Relaxed structures: BaMoS4

Films of BaMoS4 with (001) faces were cut to different thicknesses. Each has the bulk's composition, and bare surfaces. The in-plane lattice was held at the bulk's, and all atoms relaxed.

The (001) surface of BaMoS4 (I41/a), 4.1 Å film, relaxed in r2SCAN (VASP):
6
Lattice="6.484 0 0 0 6.484 0 0 0 15.5051" pbc="T T F"
S 4.175 1.722 6.477
S 2.309 4.762 6.477
Ba 0 0 7.753
Mo 3.242 3.242 7.753
S 1.722 2.309 9.028
S 4.762 4.175 9.028

The (001) surface of BaMoS4 (I41/a), 4.1 Å film, relaxed in PBEsol (GPAW):
6
Lattice="6.3411 0 0 0 6.3411 0 0 0 15.5051" pbc="T T F"
S 3.964 1.575 6.481
S 2.377 4.766 6.481
Ba 0 0 7.753
Mo 3.171 3.171 7.753
S 1.575 2.377 9.024
S 4.766 3.964 9.024

The (001) surface of BaMoS4 (I41/a), 8.1 Å film, relaxed in r2SCAN (VASP):
12
Lattice="6.484 0 0 0 6.484 0 0 0 19.5652" pbc="T T F"
S 4.005 1.639 6.449
S 2.479 4.845 6.449
Mo 3.242 3.242 7.707
Ba 0 0 7.874
S 1.604 2.471 8.964
S 4.88 4.013 8.964
S 4.88 0.771 10.601
S 1.604 5.713 10.601
Ba 0 3.242 11.691
Mo 3.242 0 11.858
S 2.479 1.603 13.117
S 4.005 4.881 13.117

The (001) surface of BaMoS4 (I41/a), 8.1 Å film, relaxed in PBEsol (GPAW):
12
Lattice="6.3411 0 0 0 6.3411 0 0 0 19.5652" pbc="T T F"
S 3.852 1.532 6.46
S 2.489 4.809 6.46
Mo 3.171 3.171 7.719
Ba 0 0 7.851
S 1.512 2.474 8.98
S 4.829 3.867 8.98
S 4.829 0.696 10.586
S 1.512 5.645 10.586
Ba 0 3.171 11.714
Mo 3.171 0 11.846
S 2.489 1.638 13.105
S 3.852 4.703 13.105

The (001) surface of BaMoS4 (I41/a), 12.2 Å film, relaxed in r2SCAN (VASP):
18
Lattice="6.484 0 0 0 6.484 0 0 0 23.6252" pbc="T T F"
S 3.993 1.632 6.45
S 2.491 4.852 6.45
Mo 3.242 3.242 7.712
Ba 0 0 7.824
S 1.596 2.487 8.967
S 4.888 3.997 8.967
S 4.884 0.732 10.567
S 1.6 5.752 10.567
Mo 3.242 0 11.813
Ba 0 3.242 11.813
S 2.51 1.642 13.058
S 3.974 4.842 13.058
S 5.729 1.646 14.658
S 0.755 4.838 14.658
Ba 3.242 3.242 15.801
Mo 0 0 15.913
S 1.61 0.751 17.175
S 4.874 5.733 17.175

The (001) surface of BaMoS4 (I41/a), 12.2 Å film, relaxed in PBEsol (GPAW):
18
Lattice="6.3411 0 0 0 6.3411 0 0 0 23.6252" pbc="T T F"
S 3.843 1.529 6.465
S 2.498 4.812 6.465
Mo 3.171 3.171 7.728
Ba 0 0 7.816
S 1.506 2.485 8.987
S 4.835 3.856 8.987
S 4.831 0.665 10.561
S 1.51 5.676 10.561
Mo 3.171 0 11.813
Ba 0 3.171 11.813
S 2.506 1.66 13.064
S 3.835 4.681 13.064
S 5.656 1.664 14.639
S 0.685 4.677 14.639
Ba 3.171 3.171 15.81
Mo 0 0 15.897
S 1.642 0.672 17.16
S 4.699 5.669 17.16

The (001) surface of BaMoS4 (I41/a), 16.2 Å film, relaxed in r2SCAN (VASP):
24
Lattice="6.484 0 0 0 6.484 0 0 0 27.6853" pbc="T T F"
S 3.993 1.632 6.435
S 2.491 4.852 6.435
Mo 3.242 3.242 7.696
Ba 0 0 7.819
S 1.597 2.488 8.951
S 4.887 3.996 8.951
S 4.89 0.719 10.567
S 1.594 5.765 10.567
Mo 3.242 0 11.816
Ba 0 3.242 11.771
S 2.531 1.65 13.061
S 3.953 4.834 13.061
S 5.773 1.65 14.624
S 0.711 4.834 14.624
Mo 0 0 15.869
Ba 3.242 3.242 15.914
S 1.648 0.719 17.118
S 4.836 5.765 17.118
S 4.839 2.488 18.734
S 1.645 3.996 18.734
Ba 3.242 0 19.866
Mo 0 3.242 19.99
S 0.751 1.632 21.251
S 5.733 4.852 21.251

The (001) surface of BaMoS4 (I41/a), 16.2 Å film, relaxed in PBEsol (GPAW):
24
Lattice="6.3411 0 0 0 6.3411 0 0 0 27.6853" pbc="T T F"
S 3.844 1.528 6.449
S 2.498 4.813 6.449
Mo 3.171 3.171 7.71
Ba 0 0 7.81
S 1.507 2.487 8.97
S 4.834 3.854 8.97
S 4.834 0.654 10.561
S 1.507 5.687 10.561
Mo 3.171 0 11.817
Ba 0 3.171 11.78
S 2.522 1.666 13.068
S 3.819 4.675 13.068
S 5.692 1.666 14.617
S 0.649 4.675 14.617
Mo 0 0 15.869
Ba 3.171 3.171 15.906
S 1.664 0.654 17.124
S 4.677 5.687 17.124
S 4.677 2.487 18.716
S 1.664 3.854 18.716
Ba 3.171 0 19.875
Mo 0 3.171 19.975
S 0.673 1.528 21.236
S 5.668 4.813 21.236
